Relaxed structures: ScO2

A uniaxial stress strained ScO2 along [100]. Positive strain is tensile. The atoms and the rest of the lattice relaxed, so that the only stress is the imposed one.

ScO2 (C2/m), relaxed in optB88-vdW (VASP):
{"group": "C2/m", "cell": {"a": 6.607, "b": 3.379, "c": 5.775, "beta": 95.78}, "sites": [["O", "4i", 0.1005, 0.5, 0.4543], ["O", "4i", 0.1423, 0, 0.8536], ["Sc", "4i", 0.1781, 0, 0.2253]]}

ScO2 (C2/m), relaxed in BLYP (SIESTA):
{"group": "C2/m", "cell": {"a": 6.658, "b": 3.447, "c": 5.859, "beta": 95.68}, "sites": [["O", "4i", 0.1014, 0.5, 0.4539], ["O", "4i", 0.1434, 0, 0.8547], ["Sc", "4i", 0.1781, 0, 0.2253]]}

ScO2 (C2/m), -1.5% uniaxial strain along [100], relaxed in HSE06 (our DFT code):
{"group": "C2/m", "cell": {"a": 6.454, "b": 3.384, "c": 5.771, "beta": 95.98}, "sites": [["O", "4i", 0.0982, 0.5, 0.4543], ["O", "4i", 0.1436, 0, 0.8543], ["Sc", "4i", 0.1796, 0, 0.2259]]}

ScO2 (C2/m), -1.5% uniaxial strain along [100], relaxed in PBEsol (our DFT code):
{"group": "C2/m", "cell": {"a": 6.449, "b": 3.377, "c": 5.73, "beta": 96.02}, "sites": [["O", "4i", 0.0994, 0.5, 0.4532], ["O", "4i", 0.1433, 0, 0.8529], ["Sc", "4i", 0.179, 0, 0.2256]]}

ScO2 (C2/m), -1.5% uniaxial strain along [100], relaxed in r2SCAN (our DFT code):
{"group": "C2/m", "cell": {"a": 6.47, "b": 3.389, "c": 5.774, "beta": 96.05}, "sites": [["O", "4i", 0.0993, 0.5, 0.4533], ["O", "4i", 0.1432, 0, 0.8536], ["Sc", "4i", 0.1796, 0, 0.2259]]}

ScO2 (C2/m), -1.5% uniaxial strain along [100], relaxed in optB88-vdW (VASP):
{"group": "C2/m", "cell": {"a": 6.508, "b": 3.402, "c": 5.804, "beta": 96.02}, "sites": [["O", "4i", 0.101, 0.5, 0.4528], ["O", "4i", 0.143, 0, 0.8536], ["Sc", "4i", 0.1793, 0, 0.2258]]}

ScO2 (C2/m), -1.5% uniaxial strain along [100], relaxed in BLYP (SIESTA):
{"group": "C2/m", "cell": {"a": 6.558, "b": 3.467, "c": 5.893, "beta": 95.95}, "sites": [["O", "4i", 0.1019, 0.5, 0.4526], ["O", "4i", 0.144, 0, 0.8545], ["Sc", "4i", 0.1792, 0, 0.226]]}

ScO2 (C2/m), +1.5% uniaxial strain along [100], relaxed in HSE06 (our DFT code):
{"group": "C2/m", "cell": {"a": 6.651, "b": 3.347, "c": 5.712, "beta": 95.49}, "sites": [["O", "4i", 0.0969, 0.5, 0.4565], ["O", "4i", 0.1426, 0, 0.8544], ["Sc", "4i", 0.1777, 0, 0.2249]]}

ScO2 (C2/m), +1.5% uniaxial strain along [100], relaxed in PBEsol (our DFT code):
{"group": "C2/m", "cell": {"a": 6.645, "b": 3.337, "c": 5.672, "beta": 95.57}, "sites": [["O", "4i", 0.0982, 0.5, 0.4557], ["O", "4i", 0.142, 0, 0.8528], ["Sc", "4i", 0.1771, 0, 0.2246]]}

ScO2 (C2/m), +1.5% uniaxial strain along [100], relaxed in r2SCAN (our DFT code):
{"group": "C2/m", "cell": {"a": 6.667, "b": 3.35, "c": 5.716, "beta": 95.56}, "sites": [["O", "4i", 0.0981, 0.5, 0.4558], ["O", "4i", 0.1422, 0, 0.8537], ["Sc", "4i", 0.1775, 0, 0.2248]]}

ScO2 (C2/m), +1.5% uniaxial strain along [100], relaxed in optB88-vdW (VASP):
{"group": "C2/m", "cell": {"a": 6.706, "b": 3.362, "c": 5.745, "beta": 95.56}, "sites": [["O", "4i", 0.0998, 0.5, 0.4553], ["O", "4i", 0.1418, 0, 0.8536], ["Sc", "4i", 0.1773, 0, 0.2248]]}

ScO2 (C2/m), +1.5% uniaxial strain along [100], relaxed in BLYP (SIESTA):
{"group": "C2/m", "cell": {"a": 6.758, "b": 3.431, "c": 5.825, "beta": 95.43}, "sites": [["O", "4i", 0.1006, 0.5, 0.4547], ["O", "4i", 0.1431, 0, 0.8548], ["Sc", "4i", 0.1773, 0, 0.2247]]}

ScO2 (C2/m), +3% uniaxial strain along [100], relaxed in HSE06 (our DFT code):
{"group": "C2/m", "cell": {"a": 6.749, "b": 3.333, "c": 5.682, "beta": 95.25}, "sites": [["O", "4i", 0.096, 0.5, 0.4569], ["O", "4i", 0.1425, 0, 0.8546], ["Sc", "4i", 0.1771, 0, 0.2244]]}

ScO2 (C2/m), +3% uniaxial strain along [100], relaxed in PBEsol (our DFT code):
{"group": "C2/m", "cell": {"a": 6.744, "b": 3.323, "c": 5.643, "beta": 95.37}, "sites": [["O", "4i", 0.0973, 0.5, 0.4563], ["O", "4i", 0.1418, 0, 0.8529], ["Sc", "4i", 0.1765, 0, 0.2241]]}

ScO2 (C2/m), +3% uniaxial strain along [100], relaxed in r2SCAN (our DFT code):
{"group": "C2/m", "cell": {"a": 6.766, "b": 3.336, "c": 5.686, "beta": 95.34}, "sites": [["O", "4i", 0.0973, 0.5, 0.4564], ["O", "4i", 0.142, 0, 0.8538], ["Sc", "4i", 0.1768, 0, 0.2244]]}

ScO2 (C2/m), +3% uniaxial strain along [100], relaxed in optB88-vdW (VASP):
{"group": "C2/m", "cell": {"a": 6.805, "b": 3.348, "c": 5.714, "beta": 95.35}, "sites": [["O", "4i", 0.0989, 0.5, 0.4559], ["O", "4i", 0.1415, 0, 0.8537], ["Sc", "4i", 0.1767, 0, 0.2243]]}

ScO2 (C2/m), +3% uniaxial strain along [100], relaxed in BLYP (SIESTA):
{"group": "C2/m", "cell": {"a": 6.858, "b": 3.417, "c": 5.795, "beta": 95.16}, "sites": [["O", "4i", 0.0998, 0.5, 0.4552], ["O", "4i", 0.143, 0, 0.855], ["Sc", "4i", 0.1766, 0, 0.2242]]}

ScO2 (C2/m), +3% uniaxial strain along [100], other dimensions held, relaxed in HSE06 (our DFT code):
{"group": "C2/m", "cell": {"a": 6.749, "b": 3.363, "c": 5.743, "beta": 95.9}, "sites": [["O", "4i", 0.0961, 0.5, 0.4575], ["O", "4i", 0.1428, 0, 0.8553], ["Sc", "4i", 0.1782, 0, 0.2242]]}

ScO2 (C2/m), +3% uniaxial strain along [100], other dimensions held, relaxed in PBEsol (our DFT code):
{"group": "C2/m", "cell": {"a": 6.744, "b": 3.355, "c": 5.703, "beta": 95.95}, "sites": [["O", "4i", 0.0974, 0.5, 0.4568], ["O", "4i", 0.1422, 0, 0.8537], ["Sc", "4i", 0.1774, 0, 0.2239]]}

ScO2 (C2/m), +3% uniaxial strain along [100], other dimensions held, relaxed in r2SCAN (our DFT code):
{"group": "C2/m", "cell": {"a": 6.766, "b": 3.368, "c": 5.747, "beta": 95.97}, "sites": [["O", "4i", 0.0974, 0.5, 0.4568], ["O", "4i", 0.1423, 0, 0.8545], ["Sc", "4i", 0.1779, 0, 0.2242]]}

ScO2 (C2/m), +3% uniaxial strain along [100], other dimensions held, relaxed in optB88-vdW (VASP):
{"group": "C2/m", "cell": {"a": 6.805, "b": 3.38, "c": 5.777, "beta": 95.95}, "sites": [["O", "4i", 0.099, 0.5, 0.4563], ["O", "4i", 0.1419, 0, 0.8544], ["Sc", "4i", 0.1776, 0, 0.2242]]}

ScO2 (C2/m), +3% uniaxial strain along [100], other dimensions held, relaxed in BLYP (SIESTA):
{"group": "C2/m", "cell": {"a": 6.858, "b": 3.447, "c": 5.86, "beta": 95.85}, "sites": [["O", "4i", 0.1, 0.5, 0.456], ["O", "4i", 0.1432, 0, 0.8559], ["Sc", "4i", 0.1778, 0, 0.224]]}
